Mn2CoB2 (Cmmm)

The starting structure is a calculated one from the Open Quantum Materials Database.

The geometry is from r2SCAN (our DFT code, 500 eV cutoff) under symmetry constraints. Single-point runs followed with PBEsol+SOC (VASP). Values from the hybrid HSE06 (our DFT code) and PBEsol (our DFT code) follow a separate relaxation.

Computing times, on virtual CPUs of a shared AMD EPYC server
Method | k-points | One run
r2SCAN (our DFT code) | 13×13×13 | 3 min on 1 CPU
PBEsol (our DFT code) | 13×13×13 | 69 s on 1 CPU
PBEsol+SOC (VASP) | 13×13×13 | not given
MGGAC (VASP) | 13×13×13 | not given
r2SCAN+rVV10 (our DFT code) | 13×13×13 | 82 s on 1 CPU
HSE06 (our DFT code) | 11×11×11 | 2.1 min on 12 CPUs
RPA@PBEsol (VASP) | n/a | not given
PBEsol+DMFT (w2dynamics) | 14×14×14 | not given
One run is the wall time to compute the 5-atom cell from scratch, at fixed geometry with those k-points, plus any analysis of its bands, orbitals and charges, which differs between methods. The RPA's time for a cell covers about twenty starts of its program, on the primitive cell and several k-meshes, which count as one run. DMFT's k-points and times are for primitive cells, which can have fewer atoms, and one run covers its bands and all the iterations of its loop.

r2SCAN tends to overstate a metal's moments. The formation energy's elemental references include antiferromagnetic fcc Mn. HSE06 tends to make a metal's bands too wide and its moments too large, so a GGA is often nearer to measurement. The density of states is a broadened average over interpolated bands, and can be 20% or more from the value at the Fermi level itself. Bulk Mn2CoB2 was computed with parallel spins. At its relaxed geometry under PBEsol, the lower of two antiparallel starts ends about 20 meV per magnetic atom higher, and no other order was tried. That test may not hold for r2SCAN, which finds much larger moments.

Formation energy (eV/atom): r2SCAN gives −0.392, HSE06 gives −0.222, PBEsol gives −0.375
Spin moment per atom (μB): r2SCAN gives 1.38, HSE06 gives 1.61, PBEsol gives 0.96, PBEsol+SOC gives 1.12
Volume per atom (Å³): r2SCAN gives 9.17, HSE06 gives 9.72, PBEsol gives 8.61
Bulk modulus (GPa): PBEsol gives 234
Density of states at E_F (states/eV per atom): r2SCAN gives 0.35, HSE06 gives 0.20, PBEsol gives 0.82, PBEsol+SOC gives 0.70
Shear modulus (GPa): PBEsol gives 156
Debye temperature from elasticity (K): PBEsol gives 740
Highest phonon at Γ (cm⁻¹): r2SCAN gives 837, HSE06 gives 845, PBEsol gives 828

It has no band gap in r2SCAN. It has none in HSE06 either. Dynamical mean-field theory (PBEsol+DMFT in w2dynamics; U = 7.3 eV and J = 0.88 eV on Co d; U = 6 eV and J = 0.76 eV on Mn d) describes the paramagnet at 600 K. Such results depend on U and J. The paramagnet is a bad metal, in which d electrons of Mn scatter too strongly to form quasiparticles, so it has no mass enhancement. It has unscreened d moments of up to 1.7 μB.

At 0 K, r2SCAN finds no imaginary vibration at the zone centre. The RPA's numerical error is about 5 meV per atom in a crystal with a clear gap and 15 in one without (40 in a magnetic metal), or at times three times that, so it doesn't resolve smaller differences. Its formation energies count from magnetic elements whose own energies can be 0.1 to 0.2 eV per atom off. In RPA@PBEsol (VASP), at the r2SCAN geometry and so with some strain energy, this crystal's formation energy from the elements is −0.327 eV/atom.

Orthorhombic, Cmmm (No. 65), with a = 2.936 Å, b = 10.555 Å, c = 2.960 Å
B 4j (0, 0.2957, 1/2)
Mn 4i (0, 0.1373, 0)
Co 2c (0, 1/2, 1/2)